Relaxed structures: YFe4Si2

Films of YFe4Si2 with (100) faces were cut to different thicknesses. Each has the bulk's composition, and bare surfaces. The in-plane lattice was held at the bulk's, and all atoms relaxed.

YFe4Si2 (P42/mnm), spin-polarized, relaxed in PBEsol:
{"group": "P4_2/mnm", "cell": {"a": 6.999, "c": 3.685}, "sites": [["Fe", "8i", 0.0842, 0.3543, 0.5], ["Si", "4f", 0.2196, 0.7804, 0.5], ["Y", "2a", 0, 0, 0]]}

YFe4Si2 (P42/mnm), spin-polarized, relaxed in r2SCAN (doubtful):
{"group": "P4_2/mnm", "cell": {"a": 7.573, "c": 3.507}, "sites": [["Fe", "8i", 0.0788, 0.3436, 0.5], ["Si", "4f", 0.2191, 0.7809, 0.5], ["Y", "2a", 0, 0, 0]]}

The (100) surface of YFe4Si2 (P42/mnm), 3.5 Å film, spin-polarized, relaxed in PBEsol:
7
Lattice="6.9995 0 0 0 3.6848 0 0 0 16.0746" pbc="T T F"
Si 5.279 1.842 6.599
Fe 2.764 1.842 7.197
Fe 4.278 0 7.287
Y 0 0 8.037
Fe 2.722 0 8.787
Fe 4.236 1.842 8.878
Si 1.721 1.842 9.475

The (100) surface of YFe4Si2 (P42/mnm), 3.5 Å film, spin-polarized, relaxed in r2SCAN (doubtful):
7
Lattice="7.5878 0 0 0 3.4926 0 0 0 16.0746" pbc="T T F"
Si 5.901 1.746 6.469
Fe 4.441 0 6.866
Fe 2.768 1.746 7.442
Y 0 0 8.037
Fe 4.82 1.746 8.633
Fe 3.147 0 9.208
Si 1.686 1.746 9.606

The (100) surface of YFe4Si2 (P42/mnm), 7.0 Å film, spin-polarized, relaxed in PBEsol:
14
Lattice="6.9995 0 0 0 3.6848 0 0 0 19.5753" pbc="T T F"
Si 5.083 1.842 6.48
Fe 4.104 0 7.3
Fe 2.705 1.842 7.493
Y 0.041 0 7.83
Fe 4.577 1.842 8.768
Fe 2.922 0 9.204
Si 1.566 1.842 9.514
Si 5.066 0 10.061
Fe 6.421 1.842 10.371
Fe 1.078 0 10.807
Y 3.541 1.842 11.745
Fe 6.205 0 12.082
Fe 0.605 1.842 12.276
Si 1.583 0 13.095

The (100) surface of YFe4Si2 (P42/mnm), 7.0 Å film, spin-polarized, relaxed in r2SCAN (doubtful):
14
Lattice="7.5878 0 0 0 3.4926 0 0 0 19.5753" pbc="T T F"
Si 5.826 1.746 6.274
Fe 4.399 0 6.736
Fe 2.787 1.746 7.435
Y 7.568 0 7.827
Fe 4.995 1.746 8.555
Fe 3.164 0 9.124
Si 1.612 1.746 9.518
Si 5.406 0 10.057
Fe 6.958 1.746 10.451
Fe 1.201 0 11.021
Y 3.774 1.746 11.749
Fe 6.581 0 12.14
Fe 0.605 1.746 12.839
Si 2.032 0 13.301

The (100) surface of YFe4Si2 (P42/mnm), 10.5 Å film, spin-polarized, relaxed in PBEsol:
21
Lattice="6.9995 0 0 0 3.6848 0 0 0 23.0761" pbc="T T F"
Si 5.108 1.842 6.479
Fe 4.158 0 7.342
Fe 2.721 1.842 7.518
Y 0.078 0 7.79
Fe 4.616 1.842 8.771
Fe 2.904 0 9.199
Si 1.499 1.842 9.502
Si 5.16 0 10.028
Fe 6.453 1.842 10.49
Fe 0.98 0 10.881
Y 3.5 1.842 11.538
Fe 6.02 0 12.195
Fe 0.546 1.842 12.586
Si 1.84 0 13.048
Si 5.501 1.842 13.574
Fe 4.096 0 13.877
Fe 2.384 1.842 14.305
Y 6.921 0 15.286
Fe 4.279 1.842 15.558
Fe 2.841 0 15.735
Si 1.892 1.842 16.597
